Relaxed structures: SnSi2GeO8

In SnSi2GeO8, every Ge atom was replaced by C or Ti. Each began in the structure of SnSi2GeO8, and the atoms and the lattice relaxed within its symmetry.

SnSi2GeO8 (C2), relaxed in LDA (VASP):
{"group": "C2", "cell": {"a": 6.884, "b": 6.867, "c": 7.138, "beta": 90.19}, "sites": [["Ge", "2b", 0, 0.1688, 0.5], ["O", "4c", 0.0267, 0.6907, 0.2381], ["O", "4c", 0.0372, 0.3042, 0.294], ["O", "4c", 0.1993, 0.0186, 0.5515], ["O", "4c", 0.2191, 0.9898, 0.9372], ["Si", "4c", 0.1656, 0.5007, 0.2619], ["Sn", "2a", 0, 0.8231, 0]]}

SnSi2CO8 (C2), relaxed in r2SCAN (VASP):
{"group": "C2", "cell": {"a": 6.422, "b": 6.397, "c": 7.004, "beta": 90.45}, "sites": [["C", "2b", 0, 0.1698, 0.5], ["O", "4c", 0.0138, 0.6959, 0.2604], ["O", "4c", 0.0356, 0.2909, 0.3384], ["O", "4c", 0.1701, 0.0425, 0.5332], ["O", "4c", 0.2336, 0.9853, 0.9271], ["Si", "4c", 0.1719, 0.5006, 0.2895], ["Sn", "2a", 0, 0.8, 0]]}

SnSi2CO8 (C2), relaxed in PBEsol (GPAW):
{"group": "C2", "cell": {"a": 6.376, "b": 6.38, "c": 7.078, "beta": 90.3}, "sites": [["C", "2a", 0, 0.1696, 0], ["O", "4c", 0.0116, 0.6992, 0.7601], ["O", "4c", 0.031, 0.2896, 0.8385], ["O", "4c", 0.1722, 0.0415, 0.029], ["O", "4c", 0.2338, 0.9863, 0.4283], ["Si", "4c", 0.1724, 0.5006, 0.7896], ["Sn", "2b", 0, 0.7959, 0.5]]}

SnSi2CO8 (C2), relaxed in LDA (VASP):
{"group": "C2", "cell": {"a": 6.151, "b": 6.208, "c": 7.099, "beta": 90.31}, "sites": [["C", "2b", 0, 0.1637, 0.5], ["O", "4c", 0.0026, 0.7058, 0.2637], ["O", "4c", 0.0245, 0.286, 0.3382], ["O", "4c", 0.1787, 0.0356, 0.5258], ["O", "4c", 0.2412, 0.9939, 0.9277], ["Si", "4c", 0.1666, 0.5017, 0.2909], ["Sn", "2a", 0, 0.7903, 0]]}

TiSnSi2O8 (C2), relaxed in PBEsol (GPAW) (doubtful: the cells may differ in a second way, such as a distortion that only some of them made, so their differences needn't come from the stated change):
{"group": "C2", "cell": {"a": 7.594, "b": 7.86, "c": 7.551, "beta": 90.55}, "sites": [["O", "4c", 0.0682, 0.3713, 0.2999], ["O", "4c", 0.1025, 0.8968, 0.8322], ["O", "4c", 0.1625, 0.6381, 0.1094], ["O", "4c", 0.202, 0.0936, 0.561], ["Si", "4c", 0.2324, 0.4994, 0.2556], ["Sn", "2b", 0, 0.2336, 0.5], ["Ti", "2a", 0, 0.7679, 0]]}

TiSnSi2O8 (C2), relaxed in LDA (VASP) (doubtful: the cells may differ in a second way, such as a distortion that only some of them made, so their differences needn't come from the stated change):
{"group": "C2", "cell": {"a": 7.557, "b": 7.807, "c": 7.507, "beta": 90.62}, "sites": [["O", "4c", 0.0684, 0.3702, 0.3], ["O", "4c", 0.1062, 0.899, 0.8349], ["O", "4c", 0.159, 0.6398, 0.1133], ["O", "4c", 0.2023, 0.0909, 0.5611], ["Si", "4c", 0.2302, 0.4993, 0.2558], ["Sn", "2b", 0, 0.2315, 0.5], ["Ti", "2a", 0, 0.7702, 0]]}

TiSnSi2O8 (C2), held on the lattice of SnSi2GeO8, relaxed in r2SCAN (VASP):
{"group": "C2", "cell": {"a": 7.113, "b": 7.089, "c": 7.183, "beta": 90.11}, "sites": [["O", "4c", 0.0333, 0.683, 0.2288], ["O", "4c", 0.0443, 0.3113, 0.2941], ["O", "4c", 0.1984, 0.0261, 0.5644], ["O", "4c", 0.2143, 0.9825, 0.9394], ["Si", "4c", 0.1675, 0.4997, 0.254], ["Sn", "2a", 0, 0.824, 0], ["Ti", "2b", 0, 0.1709, 0.5]]}

TiSnSi2O8 (C2), held on the lattice of SnSi2GeO8, relaxed in PBEsol (GPAW):
{"group": "C2", "cell": {"a": 7.106, "b": 7.095, "c": 7.241, "beta": 90.09}, "sites": [["O", "4c", 0.0323, 0.6844, 0.2288], ["O", "4c", 0.0441, 0.3098, 0.2944], ["O", "4c", 0.1976, 0.0261, 0.5636], ["O", "4c", 0.2132, 0.9831, 0.9414], ["Si", "4c", 0.1688, 0.4995, 0.2533], ["Sn", "2a", 0, 0.822, 0], ["Ti", "2b", 0, 0.172, 0.5]]}

TiSnSi2O8 (C2), held on the lattice of SnSi2GeO8, relaxed in LDA (VASP):
{"group": "C2", "cell": {"a": 6.886, "b": 6.863, "c": 7.137, "beta": 90.19}, "sites": [["O", "4c", 0.0207, 0.6917, 0.2358], ["O", "4c", 0.0311, 0.3026, 0.2884], ["O", "4c", 0.2078, 0.0161, 0.5571], ["O", "4c", 0.2222, 0.9937, 0.9412], ["Si", "4c", 0.1575, 0.4996, 0.2556], ["Sn", "2a", 0, 0.8298, 0], ["Ti", "2b", 0, 0.1628, 0.5]]}
